Relaxed structures: BeZn4Se3Te2

In BeZn4Se3Te2, every Zn atom was replaced by Mg, Mn, Cd or Hg. Each began in the structure of BeZn4Se3Te2, and the atoms and the lattice relaxed within its symmetry.

BeZn4Se3Te2 (Imm2), relaxed in r2SCAN (VASP):
{"group": "Imm2", "cell": {"a": 4.065, "b": 4.077, "c": 28.773}, "sites": [["Be", "2b", 0, 0.5, 0.3908], ["Se", "2a", 0, 0, 0.253], ["Se", "2a", 0, 0, 0.6563], ["Se", "2a", 0, 0, 0.8503], ["Te", "2a", 0, 0, 0.0514], ["Te", "2a", 0, 0, 0.4386], ["Zn", "2b", 0, 0.5, 0.2048], ["Zn", "2b", 0, 0.5, 0.6079], ["Zn", "2b", 0, 0.5, 0.8015], ["Zn", "2b", 0, 0.5, 0.9954]]}

BeZn4Se3Te2 (Imm2), relaxed in PBEsol (VASP):
{"group": "Imm2", "cell": {"a": 4.04, "b": 4.051, "c": 28.602}, "sites": [["Be", "2b", 0, 0.5, 0.3908], ["Se", "2a", 0, 0, 0.2532], ["Se", "2a", 0, 0, 0.6562], ["Se", "2a", 0, 0, 0.8507], ["Te", "2a", 0, 0, 0.0512], ["Te", "2a", 0, 0, 0.4384], ["Zn", "2b", 0, 0.5, 0.2049], ["Zn", "2b", 0, 0.5, 0.6077], ["Zn", "2b", 0, 0.5, 0.8018], ["Zn", "2b", 0, 0.5, 0.9951]]}

BeMg4Se3Te2 (Imm2), relaxed in PBEsol (VASP):
{"group": "Imm2", "cell": {"a": 4.164, "b": 4.208, "c": 30.457}, "sites": [["Be", "2a", 0, 0, 0.3901], ["Mg", "2a", 0, 0, 0.2066], ["Mg", "2a", 0, 0, 0.6084], ["Mg", "2a", 0, 0, 0.8044], ["Mg", "2a", 0, 0, 0.9923], ["Se", "2b", 0, 0.5, 0.255], ["Se", "2b", 0, 0.5, 0.657], ["Se", "2b", 0, 0.5, 0.8532], ["Te", "2b", 0, 0.5, 0.0498], ["Te", "2b", 0, 0.5, 0.4331]]}

BeMn4Se3Te2 (Imm2), spin-polarized, not the ground state, relaxed in PBEsol (VASP):
{"group": "Imm2", "cell": {"a": 4.015, "b": 4.116, "c": 30.177}, "sites": [["Be", "2b", 0, 0.5, 0.3903], ["Mn", "2b", 0, 0.5, 0.206], ["Mn", "2b", 0, 0.5, 0.6088], ["Mn", "2b", 0, 0.5, 0.8039], ["Mn", "2b", 0, 0.5, 0.9936], ["Se", "2a", 0, 0, 0.2541], ["Se", "2a", 0, 0, 0.6557], ["Se", "2a", 0, 0, 0.8523], ["Te", "2a", 0, 0, 0.0498], ["Te", "2a", 0, 0, 0.4355]]}

BeCd4Se3Te2 (Imm2), relaxed in PBEsol (VASP):
{"group": "Imm2", "cell": {"a": 4.243, "b": 4.279, "c": 30.872}, "sites": [["Be", "2b", 0, 0.5, 0.3916], ["Cd", "2b", 0, 0.5, 0.2063], ["Cd", "2b", 0, 0.5, 0.6057], ["Cd", "2b", 0, 0.5, 0.8066], ["Cd", "2b", 0, 0.5, 0.9908], ["Se", "2a", 0, 0, 0.256], ["Se", "2a", 0, 0, 0.6556], ["Se", "2a", 0, 0, 0.8571], ["Te", "2a", 0, 0, 0.0478], ["Te", "2a", 0, 0, 0.4326]]}

BeHg4Se3Te2 (Imm2), relaxed in PBEsol (VASP):
{"group": "Imm2", "cell": {"a": 4.255, "b": 4.296, "c": 31.096}, "sites": [["Be", "2b", 0, 0.5, 0.392], ["Hg", "2b", 0, 0.5, 0.2063], ["Hg", "2b", 0, 0.5, 0.6048], ["Hg", "2b", 0, 0.5, 0.8075], ["Hg", "2b", 0, 0.5, 0.9902], ["Se", "2a", 0, 0, 0.2565], ["Se", "2a", 0, 0, 0.6551], ["Se", "2a", 0, 0, 0.8585], ["Te", "2a", 0, 0, 0.0469], ["Te", "2a", 0, 0, 0.4321]]}

BeCd4Se3Te2 (Imm2), held on the lattice of BeZn4Se3Te2, relaxed in r2SCAN (VASP):
{"group": "Imm2", "cell": {"a": 4.067, "b": 4.079, "c": 28.756}, "sites": [["Be", "2b", 0, 0.5, 0.3904], ["Cd", "2b", 0, 0.5, 0.2068], ["Cd", "2b", 0, 0.5, 0.6059], ["Cd", "2b", 0, 0.5, 0.8076], ["Cd", "2b", 0, 0.5, 0.9895], ["Se", "2a", 0, 0, 0.257], ["Se", "2a", 0, 0, 0.6562], ["Se", "2a", 0, 0, 0.8586], ["Te", "2a", 0, 0, 0.0474], ["Te", "2a", 0, 0, 0.4307]]}

BeCd4Se3Te2 (Imm2), held on the lattice of BeZn4Se3Te2, relaxed in PBEsol (VASP):
{"group": "Imm2", "cell": {"a": 4.042, "b": 4.053, "c": 28.575}, "sites": [["Be", "2b", 0, 0.5, 0.3903], ["Cd", "2b", 0, 0.5, 0.2069], ["Cd", "2b", 0, 0.5, 0.6057], ["Cd", "2b", 0, 0.5, 0.8079], ["Cd", "2b", 0, 0.5, 0.9892], ["Se", "2a", 0, 0, 0.2572], ["Se", "2a", 0, 0, 0.6561], ["Se", "2a", 0, 0, 0.8591], ["Te", "2a", 0, 0, 0.0472], ["Te", "2a", 0, 0, 0.4305]]}
